Relaxed structures: TaTi3Si4

One point defect at a time was put into TaTi3Si4: Si vacancy (site 2 of 2); Ti vacancy (site 3 of 3); Ti-on-Ta antisite. The perfect cell has 32 atoms. Its lattice was held, and the atoms relaxed.

A neutral Si vacancy (site 2 of 2) in TaTi3Si4 (Pmmm), 32-atom cell, relaxed in PBEsol (VASP):
{"group": "Fmm2", "cell": {"a": 8.629, "b": 14.218, "c": 15.113}, "sites": [["Si", "4a", 0, 0, 0.0229], ["Si", "4a", 0, 0, 0.2752], ["Si", "4a", 0, 0, 0.5295], ["Si", "8c", 0, 0.2486, 0.275], ["Si", "8c", 0, 0.2491, 0.0259], ["Si", "16e", 0.2481, 0.1312, 0.7734], ["Si", "16e", 0.2489, 0.1189, 0.0278], ["Ta", "8b", 0.25, 0.25, 0.4061], ["Ta", "8d", 0.2477, 0, 0.8935], ["Ti", "8b", 0.25, 0.25, 0.144], ["Ti", "8c", 0, 0.1237, 0.1511], ["Ti", "8c", 0, 0.1238, 0.4002], ["Ti", "8c", 0, 0.1248, 0.8949], ["Ti", "8c", 0, 0.1265, 0.6538], ["Ti", "8d", 0.2471, 0, 0.6578]]}

A neutral Ti vacancy (site 3 of 3) in TaTi3Si4 (Pmmm), 32-atom cell, relaxed in PBEsol (VASP):
{"group": "Fmmm", "cell": {"a": 8.629, "b": 14.218, "c": 15.113}, "sites": [["Si", "16j", 0.25, 0.25, 0.1255], ["Si", "16m", 0, 0.1205, 0.375], ["Si", "16m", 0, 0.126, 0.1234], ["Si", "16n", 0.2412, 0, 0.3723], ["Ta", "16o", 0.2367, 0.1229, 0.5], ["Ti", "4a", 0, 0, 0], ["Ti", "8c", 0, 0.25, 0.25], ["Ti", "8h", 0, 0.2467, 0], ["Ti", "8i", 0, 0, 0.2433], ["Ti", "16k", 0.25, 0.1252, 0.25]]}
